Mg3CdNi2Te6 (Pm)

Mg3CdNi2Te6 was modelled from Mg3CdZn2O6 (Pm; itself made from ZnO by substitution) by replacing O by Te, then replacing Zn by Ni.

The geometry is from PBE (VASP, 500 eV cutoff) under symmetry constraints. Values from the machine-learned potential SevenNet-l3i5 follow a separate relaxation.

Computing times, on virtual CPUs of a shared server
Method | k-points | One run
PBE (VASP) | 4×7×3 | 3.5 min on 8 CPUs
SevenNet-l3i5 | n/a | under 1 s on 1 CPU
One run is the wall time to compute the 12-atom cell from scratch, at fixed geometry with those k-points, plus any analysis of its bands, orbitals and charges, which differs between methods.

The spins were started parallel, and another order may lie lower.

data_Mg3CdNi2Te6
_symmetry_space_group_name_H-M 'Pm'
_symmetry_Int_Tables_number 6
_cell_length_a 7.689
_cell_length_b 4.429
_cell_length_c 10.862
_cell_angle_alpha 90
_cell_angle_beta 90.12
_cell_angle_gamma 90
loop_
_atom_site_label
_atom_site_fract_x
_atom_site_fract_y
_atom_site_fract_z
Te1 0.6668 0 0.9161
Te2 0.3375 0 0.5549
Te3 0.9998 0 0.2781
Te4 0.1673 0.5 0.9215
Te5 0.8285 0.5 0.5566
Te6 0.4998 0.5 0.2777
Mg1 0.9984 0 0.0171
Mg2 0.6678 0 0.6583
Mg3 0.5022 0.5 0.0164
Ni1 0.3333 0 0.3214
Ni2 0.8335 0.5 0.322
Cd1 0.165 0.5 0.66

Method | Formation energy (eV/atom) | Spin moment per atom (μB) | Volume per atom (Å³) | Bulk modulus (GPa)
PBE | −0.422 | 0.19 | 30.82 | n/a
SevenNet-l3i5 | −0.468 | n/a | 30.00 | 37

It has no band gap in PBE, and the states at the Fermi level are mainly Ni d and Te p. Local-orbital PBE in the program SIESTA disagrees on the formation energy, giving −0.284 eV/atom.

At 0 K, SevenNet-l3i5 finds no imaginary vibration in a supercell of 24 atoms.